Relaxed structures: Rb2KTcO4

Films of Rb2KTcO4 with (100) faces were cut to different thicknesses. Each has the bulk's composition, and bare surfaces. The in-plane lattice was held at the bulk's, and all atoms relaxed.

Rb2KTcO4 (I-4), relaxed in PBEsol (VASP):
{"group": "I-4", "cell": {"a": 6.332, "c": 7.928}, "sites": [["K", "2b", 0, 0, 0.5], ["O", "8g", 0.1805, 0.7014, 0.3215], ["Rb", "2a", 0, 0, 0], ["Rb", "2d", 0, 0.5, 0.75], ["Tc", "2c", 0, 0.5, 0.25]]}

The (100) surface of Rb2KTcO4 (I-4), 6.3 Å film, relaxed in r2SCAN (VASP):
16
Lattice="6.3983 0 0 0 7.8491 0 0 0 18.7162" pbc="T T F"
O 0.903 0.792 6.978
O 5.806 3.178 6.975
Rb 6.375 5.987 7.285
Rb 3.25 3.66 7.886
Tc 0.06 1.927 8.054
K 3.135 0.238 8.241
O 5.063 1.922 9.272
O 1.861 5.843 9.324
O 1.338 1.919 9.392
O 4.534 5.846 9.444
K 0.064 4.163 10.475
Tc 3.139 5.851 10.662
Rb 6.347 7.585 10.83
Rb 3.223 2.063 11.431
O 2.296 4.716 11.738
O 3.792 7.103 11.742

The (100) surface of Rb2KTcO4 (I-4), 6.3 Å film, relaxed in PBEsol (VASP):
16
Lattice="6.3318 0 0 0 7.9281 0 0 0 18.7162" pbc="T T F"
O 0.864 0.789 7.011
O 5.739 3.198 7
Rb 6.313 6.046 7.292
Rb 3.226 3.687 7.929
Tc 0.052 1.948 8.078
K 3.096 0.257 8.253
O 5 1.967 9.302
O 1.838 5.893 9.306
O 1.328 1.929 9.411
O 4.497 5.931 9.414
K 0.07 4.221 10.463
Tc 3.114 5.912 10.638
Rb 6.272 7.651 10.787
Rb 3.185 2.082 11.424
O 2.302 4.753 11.705
O 3.759 7.162 11.716

The (100) surface of Rb2KTcO4 (I-4), 9.5 Å film, relaxed in r2SCAN (VASP):
24
Lattice="6.3983 0 0 0 7.8491 0 0 0 21.8821" pbc="T T F"
O 5.695 3.165 6.674
O 0.824 0.719 6.771
Rb 3.241 3.743 7.724
Rb 6.392 5.892 7.661
Tc 0 1.947 7.76
K 3.066 0.312 8.048
O 5.03 1.908 8.995
O 1.3 2.049 9.069
O 2.038 6.338 9.64
O 4.468 5.255 9.787
Rb 0 0.071 10.941
Rb 3.199 2.309 10.941
K 0 3.697 10.941
Tc 3.199 5.833 10.941
O 1.93 5.255 12.095
O 4.36 6.338 12.242
O 5.098 2.049 12.813
O 1.369 1.908 12.887
K 3.332 0.312 13.834
Tc 0 1.947 14.122
Rb 3.157 3.743 14.158
Rb 0.006 5.892 14.221
O 5.575 0.719 15.111
O 0.703 3.165 15.208

The (100) surface of Rb2KTcO4 (I-4), 9.5 Å film, relaxed in PBEsol (VASP):
24
Lattice="6.3318 0 0 0 7.9281 0 0 0 21.8821" pbc="T T F"
O 5.65 3.196 6.705
O 0.811 0.739 6.801
Rb 3.225 3.744 7.737
Rb -0.001 5.955 7.689
Tc 0.002 1.97 7.79
K 3.026 0.321 8.099
O 4.97 1.955 9.019
O 1.289 2.042 9.102
O 2.004 6.397 9.653
O 4.423 5.298 9.784
Rb 0 0.084 10.941
Rb 3.166 2.38 10.941
K 0 3.737 10.941
Tc 3.166 5.88 10.941
O 1.909 5.298 12.098
O 4.328 6.397 12.229
O 5.042 2.042 12.78
O 1.362 1.955 12.863
K 3.305 0.321 13.783
Tc 6.33 1.97 14.092
Rb 3.106 3.744 14.145
Rb 0.001 5.955 14.193
O 5.52 0.739 15.081
O 0.682 3.196 15.177

The (100) surface of Rb2KTcO4 (I-4), 12.7 Å film, relaxed in r2SCAN (VASP):
32
Lattice="6.3983 0 0 0 7.8491 0 0 0 25.0479" pbc="T T F"
O 5.716 3.185 6.8
O 0.824 0.775 6.85
Rb 6.36 5.95 7.377
Tc 0.004 1.962 7.891
Rb 3.223 3.721 7.877
K 3.064 0.253 8.149
O 5.017 1.96 9.12
O 1.307 1.985 9.205
O 1.845 5.978 9.478
O 4.518 5.815 9.557
K 0 3.968 10.627
Tc 3.145 5.854 10.757
Rb 6.318 7.809 10.755
Rb 3.164 1.951 11.336
O 2.241 4.743 11.843
O 3.954 6.884 11.994
O 5.644 2.96 13.054
O 0.959 0.818 13.205
Rb 0.035 5.876 13.712
Tc 0.054 1.93 14.291
Rb 3.28 3.885 14.293
K 3.199 0.043 14.421
O 5.08 1.89 15.491
O 1.354 2.053 15.57
O 1.892 5.91 15.842
O 4.58 5.884 15.928
K 0.135 4.178 16.899
Tc 3.195 5.887 17.157
Rb 6.374 7.646 17.171
Rb 3.237 2.025 17.671
O 2.375 4.7 18.198
O 3.881 7.11 18.248

The (100) surface of Rb2KTcO4 (I-4), 12.7 Å film, relaxed in PBEsol (VASP):
32
Lattice="6.3318 0 0 0 7.9281 0 0 0 25.0479" pbc="T T F"
O 5.652 3.193 6.842
O 0.798 0.771 6.902
Rb 6.303 6 7.403
Tc 0.005 1.977 7.934
Rb 3.205 3.74 7.938
K 3.034 0.27 8.184
O 1.307 1.99 9.242
O 4.967 2 9.171
O 1.827 6.016 9.476
O 4.493 5.889 9.557
K 0.016 4.008 10.645
Tc 3.124 5.921 10.753
Rb 6.261 7.876 10.751
Rb 3.14 1.991 11.352
O 2.238 4.81 11.849
O 3.918 6.971 11.974
O 5.579 3.006 13.073
O 0.928 0.846 13.199
Rb 0.026 5.955 13.696
Tc 0.042 1.957 14.295
Rb 3.237 3.912 14.297
K 3.15 0.044 14.403
O 5.004 1.925 15.491
O 1.339 2.052 15.572
O 1.859 5.954 15.806
O 4.531 5.964 15.877
K 0.132 4.234 16.864
Tc 3.161 5.941 17.113
Rb 6.293 7.704 17.11
Rb 3.195 2.036 17.645
O 2.368 4.735 18.146
O 3.845 7.157 18.206

The (100) surface of Rb2KTcO4 (I-4), 15.8 Å film, relaxed in r2SCAN (VASP):
40
Lattice="6.3983 0 0 0 7.8491 0 0 0 28.2138" pbc="T T F"
O 0.991 0.717 6.74
O 5.875 3.138 6.715
Rb 0.092 5.9 7.379
Tc 0.17 1.9 7.787
Rb 3.392 3.686 7.816
K 3.216 0.217 8.031
O 5.194 1.858 9.013
O 1.479 1.925 9.098
O 2.043 5.958 9.399
O 4.67 5.511 9.654
K 0.232 3.894 10.614
Tc 3.277 5.922 10.738
Rb 0.199 7.838 10.849
Rb 3.393 1.93 11.139
O 4.182 7.045 11.813
O 2.151 5.282 12.015
O 5.463 2.834 12.758
O 1.402 1.48 13.132
Tc 0 2.079 14.107
Rb 3.199 3.73 14.107
Rb 0 5.559 14.107
K 3.199 7.619 14.107
O 4.997 1.48 15.082
O 0.935 2.834 15.456
O 4.247 5.282 16.199
O 2.216 7.045 16.401
Rb 3.005 1.93 17.075
Rb 6.199 7.838 17.365
Tc 3.121 5.922 17.476
K 6.166 3.894 17.6
O 1.728 5.511 18.559
O 4.355 5.958 18.814
O 4.919 1.925 19.116
O 1.204 1.858 19.201
K 3.183 0.217 20.182
Tc 6.228 1.9 20.427
Rb 3.006 3.686 20.398
Rb 6.306 5.9 20.835
O 5.407 0.717 21.474
O 0.523 3.138 21.498

The (100) surface of Rb2KTcO4 (I-4), 15.8 Å film, relaxed in PBEsol (VASP):
40
Lattice="6.3318 0 0 0 7.9281 0 0 0 28.2138" pbc="T T F"
O 0.953 0.727 6.802
O 5.8 3.163 6.794
Rb 0.08 5.957 7.439
Tc 0.153 1.915 7.853
Rb 3.356 3.706 7.915
K 3.162 0.232 8.081
O 5.119 1.888 9.079
O 1.456 1.917 9.16
O 2.009 6.001 9.423
O 4.627 5.563 9.701
K 0.227 3.931 10.647
Tc 3.231 5.987 10.766
Rb 0.192 7.91 10.886
Rb 3.359 1.905 11.176
O 4.131 7.12 11.83
O 2.101 5.373 12.044
O 5.388 2.859 12.762
O 1.395 1.533 13.129
Tc 0 2.123 14.107
Rb 3.166 3.798 14.107
Rb 0 5.567 14.107
K 3.166 7.736 14.107
O 4.936 1.533 15.085
O 0.944 2.859 15.452
O 4.231 5.373 16.17
O 2.201 7.12 16.384
Rb 2.973 1.905 17.037
Rb 6.14 7.91 17.328
Tc 3.101 5.987 17.448
K 6.105 3.931 17.567
O 1.705 5.563 18.512
O 4.323 6.001 18.791
O 1.213 1.888 19.134
O 4.876 1.917 19.054
K 3.169 0.232 20.133
Rb 2.976 3.706 20.299
Tc 6.179 1.915 20.361
Rb 6.252 5.957 20.775
O 5.379 0.727 21.411
O 0.532 3.163 21.42
